Relaxed structures: Ga4NP2As

In Ga4NP2As, one As atom in 4 was replaced by C, Si or S. All runs used one cell of 32 atoms, in which the atoms and the lattice relaxed.

Ga4NP2As (Pmm2), relaxed in r2SCAN:
{"group": "Pmm2", "cell": {"a": 3.74, "b": 3.742, "c": 10.434}, "sites": [["As", "1c", 0.5, 0, 0.3959], ["Ga", "1a", 0, 0, 0.5385], ["Ga", "1a", 0, 0, 0.9865], ["Ga", "1d", 0.5, 0.5, 0.254], ["Ga", "1d", 0.5, 0.5, 0.721], ["N", "1b", 0, 0.5, 0.6302], ["P", "1b", 0, 0.5, 0.1203], ["P", "1c", 0.5, 0, 0.8537]]}

C substituting for As in Ga4NP2As (Pmm2), 1 in 4, relaxed in r2SCAN:
{"group": "Fmm2", "cell": {"a": 7.346, "b": 14.745, "c": 20.732}, "sites": [["As", "4a", 0, 0, 0.4296], ["As", "8c", 0, 0.2475, 0.9268], ["C", "4a", 0, 0, 0.9236], ["Ga", "8b", 0.25, 0.25, 0.0013], ["Ga", "8b", 0.25, 0.25, 0.2678], ["Ga", "8c", 0, 0.1093, 0.8658], ["Ga", "8c", 0, 0.1221, 0.629], ["Ga", "8c", 0, 0.1231, 0.3561], ["Ga", "8c", 0, 0.1257, 0.132], ["Ga", "8d", 0.2116, 0, 0.9841], ["Ga", "8d", 0.2496, 0, 0.2661], ["N", "16e", 0.2486, 0.1232, 0.8131], ["P", "4a", 0, 0, 0.1983], ["P", "4a", 0, 0, 0.6982], ["P", "8c", 0, 0.2481, 0.6975], ["P", "16e", 0.245, 0.1195, 0.0613]]}

C substituting for As in Ga4NP2As (Pmm2), 1 in 4, relaxed in PBEsol:
{"group": "Fmm2", "cell": {"a": 7.329, "b": 14.716, "c": 20.694}, "sites": [["As", "4a", 0, 0, 0.57], ["As", "8c", 0, 0.2476, 0.0732], ["C", "4a", 0, 0, 0.0769], ["Ga", "8b", 0.25, 0.25, 0.232], ["Ga", "8b", 0.25, 0.25, 0.4984], ["Ga", "8c", 0, 0.1094, 0.1345], ["Ga", "8c", 0, 0.122, 0.3711], ["Ga", "8c", 0, 0.123, 0.6441], ["Ga", "8c", 0, 0.1257, 0.8678], ["Ga", "8d", 0.2104, 0, 0.0162], ["Ga", "8d", 0.2497, 0, 0.7337], ["N", "16e", 0.2481, 0.1233, 0.1869], ["P", "4a", 0, 0, 0.3018], ["P", "4a", 0, 0, 0.8015], ["P", "8c", 0, 0.2479, 0.3025], ["P", "16e", 0.2447, 0.1188, 0.9388]]}

Si substituting for As in Ga4NP2As (Pmm2), 1 in 4, spin-polarized, relaxed in r2SCAN:
{"group": "Fmm2", "cell": {"a": 7.409, "b": 14.902, "c": 21.127}, "sites": [["As", "4a", 0, 0, 0.4276], ["As", "8c", 0, 0.2499, 0.9271], ["Ga", "8b", 0.25, 0.25, 0.2642], ["Ga", "8b", 0.25, 0.25, 0.498], ["Ga", "8c", 0, 0.1228, 0.8561], ["Ga", "8c", 0, 0.1249, 0.6324], ["Ga", "8c", 0, 0.1255, 0.355], ["Ga", "8c", 0, 0.1256, 0.1321], ["Ga", "8d", 0.2419, 0, 0.9999], ["Ga", "8d", 0.2492, 0, 0.2644], ["N", "16e", 0.2475, 0.1256, 0.3093], ["P", "4a", 0, 0, 0.1973], ["P", "4a", 0, 0, 0.6981], ["P", "8c", 0, 0.2495, 0.6979], ["P", "16e", 0.2495, 0.1253, 0.5651], ["Si", "4a", 0, 0, 0.9255]]}

Si substituting for As in Ga4NP2As (Pmm2), 1 in 4, spin-polarized, relaxed in PBEsol:
{"group": "Fmm2", "cell": {"a": 7.391, "b": 14.87, "c": 21.098}, "sites": [["As", "4a", 0, 0, 0.4277], ["As", "8c", 0, 0.2497, 0.927], ["Ga", "8b", 0.25, 0.25, 0.2644], ["Ga", "8b", 0.25, 0.25, 0.498], ["Ga", "8c", 0, 0.1227, 0.8556], ["Ga", "8c", 0, 0.1248, 0.6324], ["Ga", "8c", 0, 0.1254, 0.3548], ["Ga", "8c", 0, 0.1257, 0.1322], ["Ga", "8d", 0.2415, 0, 0.9999], ["Ga", "8d", 0.2492, 0, 0.2647], ["N", "16e", 0.2476, 0.1256, 0.3092], ["P", "4a", 0, 0, 0.1974], ["P", "4a", 0, 0, 0.6982], ["P", "8c", 0, 0.2495, 0.698], ["P", "16e", 0.2494, 0.1254, 0.5651], ["Si", "4a", 0, 0, 0.9254]]}

S substituting for As in Ga4NP2As (Pmm2), 1 in 4, relaxed in r2SCAN:
{"group": "Fmm2", "cell": {"a": 7.482, "b": 14.858, "c": 20.986}, "sites": [["As", "4a", 0, 0, 0.4264], ["As", "8c", 0, 0.2476, 0.9274], ["Ga", "8b", 0.25, 0.25, 0.2648], ["Ga", "8b", 0.25, 0.25, 0.4976], ["Ga", "8c", 0, 0.1244, 0.6311], ["Ga", "8c", 0, 0.1247, 0.8533], ["Ga", "8c", 0, 0.1248, 0.1325], ["Ga", "8c", 0, 0.1266, 0.3545], ["Ga", "8d", 0.2478, 0, 0.4989], ["Ga", "8d", 0.2489, 0, 0.7643], ["N", "16e", 0.248, 0.1234, 0.8109], ["P", "4a", 0, 0, 0.1987], ["P", "4a", 0, 0, 0.6975], ["P", "8c", 0, 0.2497, 0.6982], ["P", "16e", 0.2479, 0.1254, 0.0649], ["S", "4a", 0, 0, 0.9292]]}

S substituting for As in Ga4NP2As (Pmm2), 1 in 4, relaxed in PBEsol:
{"group": "Fmm2", "cell": {"a": 7.453, "b": 14.875, "c": 20.924}, "sites": [["As", "4a", 0, 0, 0.4262], ["As", "8c", 0, 0.2478, 0.9269], ["Ga", "8b", 0.25, 0.25, 0.2656], ["Ga", "8b", 0.25, 0.25, 0.4976], ["Ga", "8c", 0, 0.1244, 0.8533], ["Ga", "8c", 0, 0.1244, 0.6312], ["Ga", "8c", 0, 0.125, 0.1328], ["Ga", "8c", 0, 0.1263, 0.3543], ["Ga", "8d", 0.2487, 0, 0.4989], ["Ga", "8d", 0.2491, 0, 0.7646], ["N", "16e", 0.248, 0.1232, 0.8108], ["P", "4a", 0, 0, 0.1986], ["P", "4a", 0, 0, 0.6976], ["P", "8c", 0, 0.2496, 0.6985], ["P", "16e", 0.2477, 0.1256, 0.0647], ["S", "4a", 0, 0, 0.9285]]}
